Computed properties of Y2CoPdC (P4/mmm)

The starting structure is a calculated one from the Open Quantum Materials Database.

We optimised the atoms and lattice with plane-wave r2SCAN in our DFT code, keeping the symmetry. For comparison we relaxed it with the hybrid HSE06 (our DFT code).

Computing times, on virtual CPUs of a shared AMD EPYC server
Method | k-points | One run
r2SCAN (our DFT code) | 8×8×11 | 52 s on 1 CPU
SCAN+rVV10 (VASP) | 8×8×11 | not given
rSCAN (VASP) | 8×8×11 | not given
HSE06 (our DFT code) | 7×7×9 | 51 s on 4 CPUs
PBEsol+DMFT (w2dynamics) | 14×10×10 | not given
One run is the wall time to compute the 5-atom cell from scratch, at fixed geometry with those k-points, plus any analysis of its bands, orbitals and charges, which differs between methods. DMFT's k-points and times are for primitive cells, which can have fewer atoms, and one run covers its bands and all the iterations of its loop.

The properties listed below are for a state with no moment on Co. The formation energy's elemental references include diamond-cubic C. The plasma energy is the unscreened one, from the bands' slopes on the Fermi surface, which was sampled on a fine grid of its own, and not on the k-mesh. It is not the plasmon's energy, which is shifted by transitions between bands. Among metals that have been measured, Drude fits to optical data mostly come within 10% of such values for simple and noble metals. They are up to about 40% lower for transition metals and their compounds, and lower still for strongly correlated ones. The mean over directions is a root mean square, and can be far from the value in any one direction: here the values in the basal plane and along c differ by a factor of up to 1.7. The resistivity is only the part that phonons cause in a perfect, ordered crystal, by the Boltzmann equation with harmonic phonons and no thermal expansion. In tests, half of 74 compounds measured 1.1 to 2 times r2SCAN's value, or 1.2 to 2.1 times PBEsol's, in part from their defects. A quarter measured more, carbides often several times as much, and a few about a third less than was computed. The mean over directions is the inverse of the mean conductivity, and is near a polycrystal's value. HSE06 tends to make a metal's bands too wide and its moments too large, so a GGA is often nearer to measurement.

The crystal is tetragonal (P4/mmm). Its primitive cell in JSON:
{"lattice_angstrom": [[4.9673, 0.0, 0.0], [0.0, 4.9673, 0.0], [0.0, 0.0, 3.5682]], "species": ["C", "Co", "Y", "Y", "Pd"], "fractional": [[0.0, 0.0, 0.5], [0.0, 0.0, 0.0], [0.0, 0.5, 0.5], [0.5, 0.0, 0.5], [0.5, 0.5, 0.0]]}

Formation energy (eV/atom): r2SCAN gives −0.604, HSE06 gives −0.523
Volume per atom (Å³): r2SCAN gives 17.61, HSE06 gives 17.53
Resistivity from phonons at 300 K (mean over directions), in μΩ cm: r2SCAN gives 12.5
Drude plasma energy (mean over directions), in eV: r2SCAN gives 4.59

It has no band gap in r2SCAN, and the states at the Fermi level are mainly Y d and Co d. It has none in HSE06 either. Dynamical mean-field theory (PBEsol+DMFT in w2dynamics; U = 7.3 eV and J = 0.88 eV on Co d) describes the paramagnet at 600 K. Such results depend on U and J. The paramagnet is a Fermi liquid. It has a mass enhancement of 1.2 and no large unscreened d moment.

At 0 K, r2SCAN finds no imaginary vibration in a supercell of 80 atoms, though the machine-learned potential PET-OMat-S finds it unstable, with imaginary vibration in a supercell of 80 atoms (down to 34i cm⁻¹).